Relaxed structures: FePtNi6

Biaxial strain was applied to FePtNi6 in the (010) plane. Positive strain is tensile. Indices refer to the conventional cell of the ordered crystal (Pmm2). The atoms and the rest of the lattice relaxed, so that the only stress is the imposed one.

FePtNi6 (Pmm2), -1% biaxial strain in the (010) plane, spin-polarized, relaxed in PBEsol (VASP):
{"group": "Pmm2", "cell": {"a": 4.037, "b": 5.087, "c": 4.303}, "sites": [["Fe", "1b", 0, 0.5, 0.8327], ["Ni", "1a", 0, 0, 0.8211], ["Ni", "1d", 0.5, 0.5, 0.1706], ["Ni", "2g", 0, 0.2583, 0.3364], ["Ni", "2h", 0.5, 0.257, 0.6676], ["Pt", "1c", 0.5, 0, 0.1677]]}

FePtNi6 (Pmm2), +1% biaxial strain in the (010) plane, spin-polarized, relaxed in PBEsol (VASP):
{"group": "Pmm2", "cell": {"a": 4.119, "b": 4.99, "c": 4.39}, "sites": [["Fe", "1b", 0, 0.5, 0.8361], ["Ni", "1a", 0, 0, 0.8271], ["Ni", "1d", 0.5, 0.5, 0.1667], ["Ni", "2g", 0, 0.2557, 0.3404], ["Ni", "2h", 0.5, 0.2548, 0.6632], ["Pt", "1c", 0.5, 0, 0.1628]]}

FePtNi6 (Pmm2), +2% biaxial strain in the (010) plane, spin-polarized, relaxed in PBEsol (VASP):
{"group": "Pmm2", "cell": {"a": 4.16, "b": 4.954, "c": 4.434}, "sites": [["Fe", "1b", 0, 0.5, 0.8373], ["Ni", "1a", 0, 0, 0.8295], ["Ni", "1d", 0.5, 0.5, 0.1653], ["Ni", "2g", 0, 0.2546, 0.3419], ["Ni", "2h", 0.5, 0.2539, 0.6616], ["Pt", "1c", 0.5, 0, 0.1609]]}

FePtNi6 (Pmm2), +2% biaxial strain in the (010) plane, other dimensions held, spin-polarized, relaxed in PBEsol (VASP):
{"group": "Pmm2", "cell": {"a": 4.16, "b": 5.034, "c": 4.434}, "sites": [["Fe", "1b", 0, 0.5, 0.8353], ["Ni", "1a", 0, 0, 0.8283], ["Ni", "1d", 0.5, 0.5, 0.167], ["Ni", "2g", 0, 0.2553, 0.3403], ["Ni", "2h", 0.5, 0.2544, 0.6631], ["Pt", "1c", 0.5, 0, 0.1627]]}
